Relaxed structures: CoAgAs4

Films of CoAgAs4 with (010) faces were cut to different thicknesses. Each has the bulk's composition, and bare surfaces. The in-plane lattice was held at the bulk's, and all atoms relaxed.

CoAgAs4 (P21/c), relaxed in PBEsol (CP2K):
{"group": "P2_1/c", "cell": {"a": 5.998, "b": 5.948, "c": 5.931, "beta": 90.03}, "sites": [["Ag", "2a", 0, 0, 0], ["As", "4e", 0.1442, 0.6085, 0.1029], ["As", "4e", 0.4063, 0.1331, 0.1335], ["Co", "2d", 0.5, 0, 0.5]]}

The (010) surface of CoAgAs4 (P21/c), 6.0 Å film, relaxed in PBE (GPAW):
12
Lattice="5.9901 0 0 -0.0291 6.0385 0 0 0 17.5751" pbc="T T F"
As 2.286 0.99 6.803
As 3.675 5.047 6.79
Ag -0.001 0 7.045
Co 2.981 3.021 7.667
As 5.118 2.183 7.78
As 0.842 3.856 7.78
As 2.123 2.183 9.795
As 3.837 3.856 9.795
Co -0.014 3.021 9.908
Ag 2.994 0 10.53
As 5.281 0.99 10.773
As 0.68 5.047 10.785

The (010) surface of CoAgAs4 (P21/c), 6.0 Å film, relaxed in PBEsol (CP2K):
12
Lattice="5.9318 0.0151 0 -0.0135 5.9943 0 0 0 17.5751" pbc="T T F"
As 2.262 1.009 6.819
As 3.657 4.998 6.802
Ag 5.931 0.015 7.017
Co 2.96 3.007 7.674
As 5.071 2.166 7.805
As 0.847 3.844 7.806
As 2.105 2.158 9.77
As 3.813 3.852 9.769
Co -0.006 2.999 9.901
Ag 2.965 0.007 10.558
As 5.228 1.016 10.756
As 0.691 4.991 10.773

The (010) surface of CoAgAs4 (P21/c), 9.0 Å film, relaxed in PBE (GPAW):
18
Lattice="5.9901 0 0 -0.0291 6.0385 0 0 0 20.5725" pbc="T T F"
As 2.217 1.858 6.584
Ag 5.851 0.993 7.099
As 0.751 4.71 7.179
As 3.529 0.028 7.615
Co 2.837 3.817 7.647
As 5.016 3.154 8.089
As 2.128 2.53 9.473
As 0.691 5.132 9.704
Ag 2.995 0 10.286
Co -0.015 3.019 10.286
As 5.27 0.907 10.869
As 3.833 3.508 11.1
As 0.945 2.885 12.483
Co 3.124 2.222 12.925
As 2.432 6.011 12.958
As 5.21 1.328 13.394
Ag 0.11 5.045 13.473
As 3.744 4.18 13.989

The (010) surface of CoAgAs4 (P21/c), 12.0 Å film, relaxed in PBE (GPAW):
24
Lattice="5.9901 0 0 -0.0291 6.0385 0 0 0 23.57" pbc="T T F"
As 2.272 1.286 6.558
Ag 5.889 0.436 7.03
As 0.811 4.151 7.2
Co 2.879 3.206 7.639
As 3.55 5.485 7.606
As 5.077 2.589 8.101
As 2.183 2.116 9.569
As 0.785 4.776 9.668
Ag 3.086 5.733 10.267
Co 5.971 2.685 10.354
As 5.459 0.515 10.824
As 3.794 3.252 11.076
As 0.799 3.252 12.494
As 2.464 0.515 12.745
Co 2.976 2.685 13.216
Ag 0.091 5.733 13.303
As 3.78 4.776 13.902
As 5.178 2.116 14.001
As 2.082 2.589 15.469
Co 5.874 3.206 15.931
As 0.555 5.485 15.964
As 3.806 4.151 16.37
Ag 2.894 0.436 16.54
As 5.267 1.286 17.012

The (010) surface of CoAgAs4 (P21/c), 12.0 Å film, relaxed in PBEsol (CP2K):
24
Lattice="5.9318 0.0151 0 -0.0135 5.9943 0 0 0 23.57" pbc="T T F"
As 2.248 1.297 6.612
Ag 5.837 0.442 7.11
As 0.817 4.1 7.157
Co 2.858 3.203 7.692
As 3.537 5.447 7.676
As 5.029 2.592 8.153
As 2.157 2.087 9.588
As 0.786 4.734 9.644
Ag 3.069 5.694 10.288
Co 5.919 2.688 10.363
As 5.415 0.536 10.847
As 3.769 3.251 11.094
As 0.803 3.243 12.476
As 2.449 0.528 12.723
Co 2.953 2.68 13.207
Ag 0.103 5.687 13.282
As 3.752 4.741 13.926
As 5.123 2.095 13.982
As 2.063 2.584 15.417
Co 5.824 3.21 15.878
As 0.571 5.44 15.894
As 3.783 4.108 16.413
Ag 2.871 0.435 16.46
As 5.214 1.305 16.958
